Computed properties of V2PdAuS4 (P312)

V2PdAuS4 was modelled from V2PdAuS4 (P-3m1) by rearranging the Pd and Au atoms into a pattern of space group P312.

How was it computed?
We optimised the atoms and lattice with plane-wave r2SCAN in VASP, keeping the symmetry. We then ran the hybrid HSE06 (VASP) on the result. For comparison we relaxed it with PBEsol (GPAW) and the machine-learned potential PET-MAD-S 1.6.

Computing times, on virtual CPUs of a shared Intel Xeon server
Method | k-points | One run
r2SCAN (VASP) | 6×6×2 | not given
r2SCAN (GPAW) | 6×6×2 | 8.3 min on 8 CPUs
PBEsol (GPAW) | 6×6×2 | 3.1 min on 8 CPUs
MGGAC (VASP) | 6×6×2 | not given
HSE06 (VASP) | 6×6×2 | not given
PET-MAD-S 1.6 | n/a | under 1 s on 1 CPU
One run is the wall time to compute the 24-atom cell from scratch, at fixed geometry with those k-points, plus any analysis of its bands, orbitals and charges, which differs between methods. HSE06 (VASP) takes its exact exchange from every second k-point along each axis.

The formation energy's elemental references include the S8 molecule. HSE06 tends to make a metal's bands too wide and its moments too large, so a GGA is often nearer to measurement. The density of states is a broadened average over interpolated bands, and can be 20% or more from the value at the Fermi level itself.

Where are the atoms?
Trigonal, P312 (No. 149), with a = 5.486 Å, c = 15.052 Å
S 2g (0, 0, 0.1524), 2i (2/3, 1/3, 0.1527), 2h (1/3, 2/3, 0.1549), 2g (0, 0, 0.3469), 2i (2/3, 1/3, 0.3448), 2h (1/3, 2/3, 0.3447)
V 6l (0.3316, 0.0010, 0.2495)
Pd 1a (0, 0, 0), 1e (2/3, 1/3, 0), 1b (0, 0, 1/2)
Au 1c (1/3, 2/3, 0), 1f (2/3, 1/3, 1/2), 1d (1/3, 2/3, 1/2)

What is known of its stability?
At 0 K, PET-MAD-S 1.6 finds no imaginary vibration at the zone centre. In r2SCAN another ordering, of space group P-3m1, lies 4 meV/atom lower.

What does the calculation predict?
Property | r2SCAN | HSE06 | PBEsol | PET-MAD-S 1.6
Formation energy (eV/atom) | −0.831 | n/a | −0.799 | −0.858
Volume per atom (Å³) | 16.35 | n/a | 15.75 | 16.41
Bulk modulus (GPa) | n/a | n/a | n/a | 116
Density of states within 0.4 eV of E_F (states/eV per atom) | 0.46 | 0.28 | 0.44 | n/a

It has no band gap in r2SCAN, and the states at the Fermi level are mainly V d and Pd d. It has none in HSE06 either.